Relaxed structures: Ti2CuAl

In Ti2CuAl, one Al atom in 8 (next to 6 Al, 3 Cu and 3 Ti) was replaced by Si or Zn. All runs used one cell of 32 atoms, in which the atoms and the lattice relaxed.

Ti2CuAl (P3m1), relaxed in HSE06:
{"group": "P3m1", "cell": {"a": 2.85, "c": 17.705}, "sites": [["Al", "1a", 0, 0, 0.3098], ["Al", "1a", 0, 0, 0.8089], ["Cu", "1a", 0, 0, 0.0582], ["Cu", "1c", "2/3", "1/3", 0.6951], ["Ti", "1a", 0, 0, 0.5676], ["Ti", "1c", "2/3", "1/3", 0.1815], ["Ti", "1c", "2/3", "1/3", 0.4418], ["Ti", "1c", "2/3", "1/3", 0.9372]]}

Si substituting for Al (next to 6 Al, 3 Cu and 3 Ti) in Ti2CuAl (P3m1), 1 in 8, relaxed in r2SCAN:
{"group": "P3m1", "cell": {"a": 5.692, "c": 17.518}, "sites": [["Al", "1c", "2/3", "1/3", 0.3098], ["Al", "3d", 0.1649, 0.3298, 0.8077], ["Al", "3d", 0.1663, 0.3325, 0.309], ["Cu", "1a", 0, 0, 0.6965], ["Cu", "1c", "2/3", "1/3", 0.0565], ["Cu", "3d", 0.1724, 0.3448, 0.0561], ["Cu", "3d", 0.5082, 0.0164, 0.6985], ["Si", "1c", "2/3", "1/3", 0.8104], ["Ti", "1a", 0, 0, 0.1761], ["Ti", "1a", 0, 0, 0.4429], ["Ti", "1a", 0, 0, 0.9394], ["Ti", "1c", "2/3", "1/3", 0.5693], ["Ti", "3d", 0.0038, 0.5019, 0.4424], ["Ti", "3d", 0.166, 0.332, 0.5728], ["Ti", "3d", 0.5005, 0.001, 0.179], ["Ti", "3d", 0.5039, 0.0078, 0.9344]]}

Si substituting for Al (next to 6 Al, 3 Cu and 3 Ti) in Ti2CuAl (P3m1), 1 in 8, relaxed in PBEsol:
{"group": "P3m1", "cell": {"a": 5.636, "c": 17.473}, "sites": [["Al", "1c", "2/3", "1/3", 0.3099], ["Al", "3d", 0.1651, 0.3302, 0.8078], ["Al", "3d", 0.1663, 0.3326, 0.3092], ["Cu", "1a", 0, 0, 0.696], ["Cu", "1c", "2/3", "1/3", 0.0566], ["Cu", "3d", 0.1715, 0.343, 0.0563], ["Cu", "3d", 0.5076, 0.0151, 0.6979], ["Si", "1c", "2/3", "1/3", 0.8106], ["Ti", "1a", 0, 0, 0.1764], ["Ti", "1a", 0, 0, 0.443], ["Ti", "1a", 0, 0, 0.9392], ["Ti", "1c", "2/3", "1/3", 0.5691], ["Ti", "3d", 0.0034, 0.5017, 0.4423], ["Ti", "3d", 0.1665, 0.3329, 0.5727], ["Ti", "3d", 0.5004, 0.0009, 0.1789], ["Ti", "3d", 0.503, 0.006, 0.9346]]}

Zn substituting for Al (next to 6 Al, 3 Cu and 3 Ti) in Ti2CuAl (P3m1), 1 in 8, relaxed in r2SCAN:
{"group": "P3m1", "cell": {"a": 5.669, "c": 17.688}, "sites": [["Al", "1c", "2/3", "1/3", 0.3101], ["Al", "3d", 0.1661, 0.3321, 0.8076], ["Al", "3d", 0.1665, 0.3331, 0.3095], ["Cu", "1a", 0, 0, 0.6953], ["Cu", "1c", "2/3", "1/3", 0.0568], ["Cu", "3d", 0.0008, 0.5004, 0.6947], ["Cu", "3d", 0.1685, 0.3371, 0.0586], ["Ti", "1a", 0, 0, 0.179], ["Ti", "1a", 0, 0, 0.4419], ["Ti", "1a", 0, 0, 0.9398], ["Ti", "1c", "2/3", "1/3", 0.5703], ["Ti", "3d", 0.0063, 0.5031, 0.9371], ["Ti", "3d", 0.1666, 0.3333, 0.5701], ["Ti", "3d", 0.5, 0, 0.4418], ["Ti", "3d", 0.5024, 0.0047, 0.1799], ["Zn", "1c", "2/3", "1/3", 0.8093]]}

Zn substituting for Al (next to 6 Al, 3 Cu and 3 Ti) in Ti2CuAl (P3m1), 1 in 8, relaxed in PBEsol:
{"group": "P3m1", "cell": {"a": 5.611, "c": 17.644}, "sites": [["Al", "1c", "2/3", "1/3", 0.3099], ["Al", "3d", 0.166, 0.3321, 0.8076], ["Al", "3d", 0.1666, 0.3332, 0.3096], ["Cu", "1a", 0, 0, 0.6949], ["Cu", "1c", "2/3", "1/3", 0.0573], ["Cu", "3d", 0.1683, 0.3365, 0.0586], ["Cu", "3d", 0.5001, 0.0003, 0.6945], ["Ti", "1a", 0, 0, 0.179], ["Ti", "1a", 0, 0, 0.4418], ["Ti", "1a", 0, 0, 0.9398], ["Ti", "1c", "2/3", "1/3", 0.5704], ["Ti", "3d", 0.0049, 0.5025, 0.9372], ["Ti", "3d", 0.1667, 0.3333, 0.5703], ["Ti", "3d", 0.5, 0.0001, 0.4417], ["Ti", "3d", 0.501, 0.0019, 0.1798], ["Zn", "1c", "2/3", "1/3", 0.8094]]}

Zn substituting for Al (next to 6 Al, 3 Cu and 3 Ti) in Ti2CuAl (P3m1), 1 in 8, relaxed in HSE06 (doubtful: the cells may differ in a second way, such as a distortion that only some of them made, so their differences needn't come from the stated change):
{"group": "P3m1", "cell": {"a": 5.69, "c": 17.769}, "sites": [["Al", "1c", "2/3", "1/3", 0.3113], ["Al", "3d", 0.1661, 0.3322, 0.3099], ["Al", "3d", 0.1663, 0.3327, 0.808], ["Cu", "1a", 0, 0, 0.6945], ["Cu", "1c", "2/3", "1/3", 0.0565], ["Cu", "3d", 0.0023, 0.5012, 0.6938], ["Cu", "3d", 0.1662, 0.3323, 0.0594], ["Ti", "1a", 0, 0, 0.1823], ["Ti", "1a", 0, 0, 0.4417], ["Ti", "1a", 0, 0, 0.9384], ["Ti", "1c", "2/3", "1/3", 0.5678], ["Ti", "3d", 0.0153, 0.5076, 0.937], ["Ti", "3d", 0.1667, 0.3334, 0.5673], ["Ti", "3d", 0.5004, 0.0008, 0.4421], ["Ti", "3d", 0.5073, 0.0145, 0.1815], ["Zn", "1c", "2/3", "1/3", 0.8105]]}
